Crystal record: Zr2FePt3 (R-3m)

This crystal was modelled from Hf2FePt3 (R-3m; itself made from Zr2FeCo3 by substitution) by replacing Hf by Zr.

How was it computed?
We optimised the atoms and lattice with plane-wave PBEsol in VASP, keeping the symmetry. For comparison we relaxed it with the machine-learned potential MACE-MPA-0.

Computing times, on virtual CPUs of a shared server
Method | k-points | One run
PBEsol (VASP) | 9×9×9 | 2.1 min on 6 CPUs
MACE-MPA-0 | n/a | under 1 s on 1 CPU
One run is the wall time to compute the 6-atom cell from scratch, at fixed geometry with those k-points, plus any analysis of its bands, orbitals and charges, which differs between methods.

A machine-learned potential finds that this structure, once disturbed, distorts and gains at least 5 meV per atom. The density of states is a broadened average over interpolated bands, and can be 20% or more from the value at the Fermi level itself. Bulk Zr2FePt3 was computed with parallel spins. At its relaxed geometry under PBEsol, one antiparallel start ends within 15 meV per magnetic atom, so the true order is left open.

Where are the atoms?
The crystal is trigonal (R-3m). Its primitive cell in extended XYZ format, in Å:
6
Lattice="2.6358 1.5218 4.0791 -2.6358 1.5218 4.0791 0 -3.0436 4.0791" pbc="T T T"
Fe 0 0 6.119
Zr 0 0 1.56
Zr 0 0 10.677
Pt -1.318 -0.761 4.079
Pt 1.318 -0.761 4.079
Pt 0 1.522 4.079

What does the calculation predict?
Property | PBEsol | MACE-MPA-0
Formation energy (eV/atom) | −0.741 | −0.738
Spin moment per atom (μB) | 0.30 | n/a
Volume per atom (Å³) | 16.36 | 17.05
Bulk modulus (GPa) | n/a | 198
Density of states at E_F (states/eV per atom) | 1.03 | n/a

It has no band gap in PBEsol, and the states at the Fermi level are mainly Fe d, Zr d and Pt d.

What is known of its stability?
At 0 K, MACE-MPA-0 finds a vibration that is very soft or unstable.